Relaxed structures: TaVN2

A uniaxial stress strained TaVN2 along [1-100]. Positive strain is tensile. The atoms and the rest of the lattice relaxed, so that the only stress is the imposed one.

TaVN2 (P-6), relaxed in PBE (VASP):
{"group": "P-6", "cell": {"a": 5.085, "c": 5.642}, "sites": [["N", "3j", 0.0081, 0.3837, 0], ["N", "3k", 0.0082, 0.3992, 0.5], ["Ta", "1b", 0, 0, 0.5], ["Ta", "2i", "2/3", "1/3", 0.2476], ["V", "1a", 0, 0, 0], ["V", "2h", "1/3", "2/3", 0.2469]]}

TaVN2 (P-6), -1.5% uniaxial strain along [1-100], relaxed in PBE (VASP):
{"group": "Pm", "cell": {"a": 5.035, "b": 5.653, "c": 5.036, "beta": 118.95}, "sites": [["N", "1a", 0.009, 0, 0.3843], ["N", "1a", 0.3768, 0, 0.9928], ["N", "1a", 0.6158, 0, 0.6246], ["N", "1b", 0.0093, 0.5, 0.4006], ["N", "1b", 0.393, 0.5, 0.993], ["N", "1b", 0.6003, 0.5, 0.6092], ["Ta", "1b", 0.9983, 0.5, 0.9976], ["Ta", "2c", 0.6667, 0.2476, 0.3328], ["V", "1a", 0.9987, 0, 0.998], ["V", "2c", 0.3327, 0.2469, 0.6671]]}

TaVN2 (P-6), -0.75% uniaxial strain along [1-100], relaxed in PBE (VASP):
{"group": "Pm", "cell": {"a": 5.06, "b": 5.647, "c": 5.06, "beta": 119.48}, "sites": [["N", "1a", 0.0086, 0, 0.384], ["N", "1a", 0.3762, 0, 0.9923], ["N", "1a", 0.616, 0, 0.6245], ["N", "1b", 0.0088, 0.5, 0.3999], ["N", "1b", 0.392, 0.5, 0.9924], ["N", "1b", 0.6006, 0.5, 0.6091], ["Ta", "1b", 0.9992, 0.5, 0.9988], ["Ta", "2c", 0.6667, 0.2476, 0.3331], ["V", "1a", 0.9994, 0, 0.999], ["V", "2c", 0.333, 0.2469, 0.6669]]}

TaVN2 (P-6), +0.75% uniaxial strain along [1-100], relaxed in PBE (VASP):
{"group": "Pm", "cell": {"a": 5.069, "b": 5.637, "c": 5.109, "beta": 119.74}, "sites": [["N", "1a", 0.3835, 0, 0.0078], ["N", "1a", 0.625, 0, 0.6164], ["N", "1a", 0.9922, 0, 0.3757], ["N", "1b", 0.3991, 0.5, 0.0079], ["N", "1b", 0.61, 0.5, 0.6012], ["N", "1b", 0.9922, 0.5, 0.3908], ["Ta", "1b", 0.9992, 0.5, 0.0003], ["Ta", "2c", 0.3333, 0.2477, 0.6669], ["V", "1a", 0.9994, 0, 0.0004], ["V", "2c", 0.6664, 0.2469, 0.3328]]}

TaVN2 (P-6), +1.5% uniaxial strain along [1-100], relaxed in PBE (VASP):
{"group": "Pm", "cell": {"a": 5.054, "b": 5.632, "c": 5.134, "beta": 119.48}, "sites": [["N", "1a", 0.3832, 0, 0.3757], ["N", "1a", 0.6241, 0, 0.0074], ["N", "1a", 0.9911, 0, 0.6167], ["N", "1b", 0.3979, 0.5, 0.3905], ["N", "1b", 0.6086, 0.5, 0.0075], ["N", "1b", 0.9907, 0.5, 0.6017], ["Ta", "1b", 0.0022, 0.5, 0.0007], ["Ta", "2c", 0.3339, 0.2477, 0.6671], ["V", "1a", 0.0019, 0, 0.0008], ["V", "2c", 0.6663, 0.2469, 0.3324]]}

TaVN2 (P-6), +1.5% uniaxial strain along [1-100], other dimensions held, relaxed in PBE (VASP):
{"group": "Pm", "cell": {"a": 5.085, "b": 5.642, "c": 5.142, "beta": 119.63}, "sites": [["N", "1a", 0.3828, 0, 0.3756], ["N", "1a", 0.6243, 0, 0.0072], ["N", "1a", 0.9917, 0, 0.6171], ["N", "1b", 0.3973, 0.5, 0.3901], ["N", "1b", 0.6093, 0.5, 0.0073], ["N", "1b", 0.9914, 0.5, 0.6024], ["Ta", "1b", 0.0016, 0.5, 0.0005], ["Ta", "2c", 0.3337, 0.2477, 0.667], ["V", "1a", 0.0013, 0, 0.0006], ["V", "2c", 0.6664, 0.2469, 0.3327]]}
